Relaxed structures: InGa2Al2As5

Biaxial strain was applied to InGa2Al2As5 in the (001) plane. Positive strain is tensile. Indices refer to the conventional cell of the ordered crystal (Cm). The atoms and the rest of the lattice relaxed, so that the only stress is the imposed one.

InGa2Al2As5 (Cm), relaxed in r2SCAN (VASP):
{"group": "Cm", "cell": {"a": 13.479, "b": 4.069, "c": 9.976, "beta": 119.4}, "sites": [["Al", "2a", 0.1035, 0.5, 0.4032], ["Al", "2a", 0.4968, 0.5, 0.9974], ["As", "2a", 0.0025, 0, 0.7544], ["As", "2a", 0.0876, 0.5, 0.1469], ["As", "2a", 0.2023, 0, 0.5468], ["As", "2a", 0.2964, 0.5, 0.9338], ["As", "2a", 0.4112, 0, 0.3688], ["Ga", "2a", 0.1973, 0, 0.7908], ["Ga", "2a", 0.4036, 0, 0.6088], ["In", "2a", 0.2989, 0.5, 0.1992]]}

InGa2Al2As5 (Cm), -2% biaxial strain in the (001) plane, relaxed in r2SCAN (VASP):
{"group": "Cm", "cell": {"a": 13.21, "b": 3.987, "c": 9.999, "beta": 118.05}, "sites": [["Al", "2a", 0.1039, 0.5, 0.4026], ["Al", "2a", 0.4974, 0.5, 0.9971], ["As", "2a", 0.002, 0, 0.7547], ["As", "2a", 0.087, 0.5, 0.1477], ["As", "2a", 0.2021, 0, 0.5474], ["As", "2a", 0.2961, 0.5, 0.9339], ["As", "2a", 0.4107, 0, 0.3695], ["Ga", "2a", 0.1976, 0, 0.7902], ["Ga", "2a", 0.4037, 0, 0.6087], ["In", "2a", 0.2995, 0.5, 0.1982]]}

InGa2Al2As5 (Cm), -2% biaxial strain in the (001) plane, relaxed in PBE (VASP):
{"group": "Cm", "cell": {"a": 13.371, "b": 4.038, "c": 10.118, "beta": 118.1}, "sites": [["Al", "2a", 0.1037, 0.5, 0.4022], ["Al", "2a", 0.4976, 0.5, 0.9975], ["As", "2a", 0.002, 0, 0.7552], ["As", "2a", 0.0872, 0.5, 0.1476], ["As", "2a", 0.2015, 0, 0.5466], ["As", "2a", 0.2965, 0.5, 0.9344], ["As", "2a", 0.4107, 0, 0.3692], ["Ga", "2a", 0.1977, 0, 0.7903], ["Ga", "2a", 0.4036, 0, 0.6087], ["In", "2a", 0.2996, 0.5, 0.1984]]}

InGa2Al2As5 (Cm), -1% biaxial strain in the (001) plane, relaxed in r2SCAN (VASP):
{"group": "Cm", "cell": {"a": 13.344, "b": 4.028, "c": 9.986, "beta": 118.72}, "sites": [["Al", "2a", 0.0029, 0, 0.0028], ["Al", "2a", 0.3963, 0, 0.5971], ["As", "2a", 0.0891, 0.5, 0.6309], ["As", "2a", 0.2038, 0, 0.0661], ["As", "2a", 0.2977, 0.5, 0.4529], ["As", "2a", 0.4127, 0, 0.8527], ["As", "2a", 0.4977, 0.5, 0.2455], ["Ga", "2a", 0.0963, 0.5, 0.3913], ["Ga", "2a", 0.3025, 0.5, 0.2095], ["In", "2a", 0.2009, 0, 0.8013]]}

InGa2Al2As5 (Cm), -1% biaxial strain in the (001) plane, relaxed in PBE (VASP):
{"group": "Cm", "cell": {"a": 13.507, "b": 4.079, "c": 10.105, "beta": 118.76}, "sites": [["Al", "2a", 0.0027, 0, 0.0024], ["Al", "2a", 0.3966, 0, 0.5976], ["As", "2a", 0.0891, 0.5, 0.6312], ["As", "2a", 0.2033, 0, 0.0657], ["As", "2a", 0.2984, 0.5, 0.4537], ["As", "2a", 0.4126, 0, 0.8528], ["As", "2a", 0.4978, 0.5, 0.2449], ["Ga", "2a", 0.0965, 0.5, 0.3912], ["Ga", "2a", 0.3024, 0.5, 0.2093], ["In", "2a", 0.2007, 0, 0.8011]]}

InGa2Al2As5 (Cm), +1% biaxial strain in the (001) plane, relaxed in r2SCAN (VASP):
{"group": "Cm", "cell": {"a": 13.614, "b": 4.109, "c": 9.968, "beta": 120.08}, "sites": [["Al", "2a", 0.0035, 0, 0.0026], ["Al", "2a", 0.3967, 0, 0.5966], ["As", "2a", 0.0887, 0.5, 0.6316], ["As", "2a", 0.2034, 0, 0.0661], ["As", "2a", 0.2976, 0.5, 0.4535], ["As", "2a", 0.4122, 0, 0.8535], ["As", "2a", 0.4973, 0.5, 0.2458], ["Ga", "2a", 0.0965, 0.5, 0.3912], ["Ga", "2a", 0.3026, 0.5, 0.2087], ["In", "2a", 0.2014, 0, 0.8003]]}

InGa2Al2As5 (Cm), +1% biaxial strain in the (001) plane, relaxed in PBE (VASP):
{"group": "Cm", "cell": {"a": 13.78, "b": 4.162, "c": 10.087, "beta": 120.09}, "sites": [["Al", "2a", 0.1029, 0.5, 0.4028], ["Al", "2a", 0.4967, 0.5, 0.9978], ["As", "2a", 0.0027, 0, 0.7548], ["As", "2a", 0.0879, 0.5, 0.1464], ["As", "2a", 0.2016, 0, 0.5456], ["As", "2a", 0.2971, 0.5, 0.9344], ["As", "2a", 0.4113, 0, 0.3681], ["Ga", "2a", 0.1976, 0, 0.7913], ["Ga", "2a", 0.4033, 0, 0.609], ["In", "2a", 0.2988, 0.5, 0.1999]]}

InGa2Al2As5 (Cm), +2% biaxial strain in the (001) plane, relaxed in r2SCAN (VASP):
{"group": "Cm", "cell": {"a": 13.749, "b": 4.15, "c": 9.964, "beta": 120.77}, "sites": [["Al", "2a", 0.103, 0.5, 0.4035], ["Al", "2a", 0.4963, 0.5, 0.9975], ["As", "2a", 0.0029, 0, 0.7542], ["As", "2a", 0.088, 0.5, 0.1461], ["As", "2a", 0.2023, 0, 0.5461], ["As", "2a", 0.2968, 0.5, 0.934], ["As", "2a", 0.4114, 0, 0.3681], ["Ga", "2a", 0.1974, 0, 0.7916], ["Ga", "2a", 0.4034, 0, 0.6089], ["In", "2a", 0.2985, 0.5, 0.2001]]}

InGa2Al2As5 (Cm), +2% biaxial strain in the (001) plane, relaxed in PBE (VASP):
{"group": "Cm", "cell": {"a": 13.917, "b": 4.203, "c": 10.084, "beta": 120.77}, "sites": [["Al", "2a", 0.1027, 0.5, 0.4029], ["Al", "2a", 0.4965, 0.5, 0.9979], ["As", "2a", 0.0029, 0, 0.7547], ["As", "2a", 0.0881, 0.5, 0.146], ["As", "2a", 0.2016, 0, 0.5452], ["As", "2a", 0.2973, 0.5, 0.9344], ["As", "2a", 0.4114, 0, 0.3678], ["Ga", "2a", 0.1976, 0, 0.7916], ["Ga", "2a", 0.4033, 0, 0.6091], ["In", "2a", 0.2987, 0.5, 0.2003]]}

InGa2Al2As5 (Cm), +2% biaxial strain in the (001) plane, other dimensions held, relaxed in r2SCAN (VASP):
{"group": "Cm", "cell": {"a": 13.749, "b": 4.15, "c": 10.024, "beta": 119.88}, "sites": [["Al", "2a", 0.1031, 0.5, 0.4034], ["Al", "2a", 0.4964, 0.5, 0.9976], ["As", "2a", 0.0026, 0, 0.754], ["As", "2a", 0.088, 0.5, 0.1463], ["As", "2a", 0.2022, 0, 0.5463], ["As", "2a", 0.2968, 0.5, 0.9341], ["As", "2a", 0.4112, 0, 0.3678], ["Ga", "2a", 0.1975, 0, 0.7916], ["Ga", "2a", 0.4034, 0, 0.6087], ["In", "2a", 0.2988, 0.5, 0.2002]]}

InGa2Al2As5 (Cm), +2% biaxial strain in the (001) plane, other dimensions held, relaxed in PBE (VASP):
{"group": "Cm", "cell": {"a": 13.917, "b": 4.203, "c": 10.143, "beta": 119.91}, "sites": [["Al", "2a", 0.1027, 0.5, 0.4028], ["Al", "2a", 0.4966, 0.5, 0.998], ["As", "2a", 0.0026, 0, 0.7546], ["As", "2a", 0.0881, 0.5, 0.1462], ["As", "2a", 0.2015, 0, 0.5454], ["As", "2a", 0.2973, 0.5, 0.9346], ["As", "2a", 0.4112, 0, 0.3675], ["Ga", "2a", 0.1977, 0, 0.7917], ["Ga", "2a", 0.4032, 0, 0.6088], ["In", "2a", 0.299, 0.5, 0.2004]]}
